Relaxed structures: Nb

One point defect at a time was put into pure Nb: Nb vacancy; Nb interstitial; N interstitial. The perfect cell has 32 atoms. Its lattice was held, and the atoms relaxed.

A neutral Nb interstitial in Nb (Im-3m), 32-atom cell, relaxed in PBEsol (Quantum ESPRESSO):
{"group": "R-3m", "cell": {"a": 9.243, "c": 22.641}, "sites": [["Nb", "3b", 0, 0, 0.5], ["Nb", "6c", 0, 0, 0.0525], ["Nb", "6c", 0, 0, 0.1573], ["Nb", "6c", 0, 0, 0.2641], ["Nb", "6c", 0, 0, 0.3786], ["Nb", "9d", 0, 0.5, 0.5], ["Nb", "9e", 0, 0.5, 0], ["Nb", "18h", 0.0013, 0.5007, 0.3711], ["Nb", "18h", 0.0015, 0.5008, 0.1235], ["Nb", "18h", 0.0053, 0.5027, 0.2467]]}

A neutral N interstitial in Nb (Im-3m), 32-atom cell, relaxed in PBEsol (Quantum ESPRESSO):
{"group": "I4/mmm", "cell": {"a": 9.243, "c": 13.072}, "sites": [["N", "2b", 0, 0, 0.5], ["Nb", "4e", 0, 0, 0.1147], ["Nb", "4e", 0, 0, 0.3448], ["Nb", "8g", 0, 0.5, 0.1251], ["Nb", "8i", 0, 0.2581, 0], ["Nb", "8j", 0, 0.237, 0.5], ["Nb", "16m", 0.2487, 0.2487, 0.3749], ["Nb", "16n", 0, 0.2547, 0.2439]]}
